Relaxed structures: BaPbZr2O6

In BaPbZr2O6, every Zr atom was replaced by Ti, Sn or Hf. Each began in the structure of BaPbZr2O6, and the atoms and the lattice relaxed within its symmetry.

BaPbHf2O6 (started in Cm), relaxed in PBEsol (doubtful: it relaxed to a cell whose proportions differ from the given one's by over 8%):
{"group": "Amm2", "cell": {"a": 8.275, "b": 5.846, "c": 5.905}, "sites": [["Ba", "2a", 0, 0, 0.9993], ["Hf", "4c", 0.2504, 0, 0.4995], ["O", "2a", 0, 0, 0.5105], ["O", "2b", 0.5, 0, 0.5352], ["O", "8f", 0.2486, 0.2413, 0.7686], ["Pb", "2b", 0.5, 0, 0.9396]]}
